Computed properties of Hf3TiS2Se6 (C2)

The starting structure is that of HfSe2 (P-3m1), with 1/4 of the Hf replaced by Ti and 1/4 of the Se replaced by S in one ordered arrangement.

Method
Structure relaxed by HSE06+D3 in the program VASP. Relaxed separately: r2SCAN+D3(BJ) (VASP) and the machine-learned potential PET-OMAD-S+D3(BJ).

Computing times, on virtual CPUs of a shared Intel Xeon server
Method | k-points | One run
HSE06+D3 (VASP) | 3×3×3 | not given
r2SCAN+D3(BJ) (VASP) | 4×4×4 | not given
GLLB-SC (GPAW) | 4×4×4 | 2 min on 4 CPUs
TASK (VASP) | 4×4×4 | not given
HSEsol (VASP) | 2×2×2 | not given
PET-OMAD-S+D3(BJ) | n/a | under 1 s on 1 CPU
One run is the wall time to compute the 12-atom cell from scratch, at fixed geometry with those k-points, plus any analysis of its bands, orbitals and charges, which differs between methods. Semilocal runs correct the energies, forces and stresses of HSE06+D3 (VASP) for a coarse k-mesh, and a single run's time leaves them out.

The formation energy's elemental references include the S8 molecule. HSE06+D3 (VASP): In tests on layered crystals, this functional mostly had a layer's own lattice within 1%, but put the layers 2 to 3% too far apart. The HSE06+D3 k-mesh is coarse, which can put its gap about 0.05 eV off.

Structure
{"space_group": "C2 (No. 5)", "abc_angstrom": [12.663, 7.31, 6.238], "angles": [90, 90.29, 90], "sites": [["S", "4c", 0.0819, 0.7428, 0.2209], ["Ti", "2a", 0, 0.5034, 0], ["Se", "4c", 0.3339, 0.4998, 0.2559], ["Se", "4c", 0.339, 0.0001, 0.2493], ["Se", "4c", 0.0813, 0.2584, 0.2453], ["Hf", "4c", 0.2485, 0.7497, 0.0036], ["Hf", "2a", 0, 0.9949, 0]]}

Properties
Property | HSE06+D3 | r2SCAN+D3(BJ) | PET-OMAD-S+D3(BJ)
Band gap (eV) | 0.84 | 0.45 | n/a
Formation energy (eV/atom) | n/a | −1.564 | −1.344
Volume per atom (Å³) | 24.06 | 23.65 | 21.12
Bulk modulus (GPa) | n/a | n/a | 45

In HSE06+D3 the gap is indirect; the valence edge is mainly Se p. LDA in the program GPAW disagrees on the band gap, giving 0.06 eV. Rev-vdW-DF2 in the program VASP disagrees on the band gap, giving 0.11 eV.

Stability
At 0 K, PET-OMAD-S+D3(BJ) finds no imaginary vibration in a supercell of 24 atoms.